Relaxed structures: Zr2Ni

In Zr2Ni, a fraction x of the Ni atoms was replaced by Fe. Every composition used one cell of 12 atoms with 4 of these sites, and the atoms and the lattice relaxed.

Zr2Ni (I4/mcm), relaxed in vdW-DF3-opt2 (Quantum ESPRESSO):
{"group": "I4/mcm", "cell": {"a": 6.447, "c": 5.181}, "sites": [["Ni", "4a", 0, 0, 0.25], ["Zr", "8h", 0.1628, 0.3372, 0]]}

Zr2Ni (I4/mcm), relaxed in HISS (our DFT code):
{"group": "I4/mcm", "cell": {"a": 6.424, "c": 5.34}, "sites": [["Ni", "4a", 0, 0, 0.25], ["Zr", "8h", 0.1662, 0.3338, 0.5]]}

Zr8FeNi3 (P422), relaxed in PBEsol (our DFT code):
{"group": "P422", "cell": {"a": 6.352, "c": 5.267}, "sites": [["Fe", "1a", 0, 0, 0], ["Ni", "1b", 0, 0, 0.5], ["Ni", "1c", 0.5, 0.5, 0], ["Ni", "1d", 0.5, 0.5, 0.5], ["Zr", "8p", 0.1629, 0.3317, 0.2483]]}

Zr8FeNi3 (P422), relaxed in HSE06 (our DFT code):
{"group": "P422", "cell": {"a": 6.344, "c": 5.492}, "sites": [["Fe", "1a", 0, 0, 0], ["Ni", "1b", 0, 0, 0.5], ["Ni", "1c", 0.5, 0.5, 0], ["Ni", "1d", 0.5, 0.5, 0.5], ["Zr", "8p", 0.1661, 0.3249, 0.2475]]}

Zr4FeNi (I422), relaxed in vdW-DF3-opt2 (Quantum ESPRESSO):
{"group": "I422", "cell": {"a": 6.31, "c": 5.438}, "sites": [["Fe", "2a", 0, 0, 0], ["Ni", "2b", 0, 0, 0.5], ["Zr", "8j", 0.1701, 0.3299, 0.25]]}

Zr8Fe3Ni (P422), relaxed in HSE06 (our DFT code):
{"group": "P422", "cell": {"a": 6.233, "c": 5.742}, "sites": [["Fe", "1a", 0, 0, 0], ["Fe", "1b", 0, 0, 0.5], ["Fe", "1d", 0.5, 0.5, 0.5], ["Ni", "1c", 0.5, 0.5, 0], ["Zr", "8p", 0.177, 0.3148, 0.2528]]}

Zr2Fe (I4/mcm), relaxed in vdW-DF3-opt2 (Quantum ESPRESSO):
{"group": "I4/mcm", "cell": {"a": 6.2, "c": 5.685}, "sites": [["Fe", "4a", 0, 0, 0.25], ["Zr", "8h", 0.1791, 0.3209, 0.5]]}
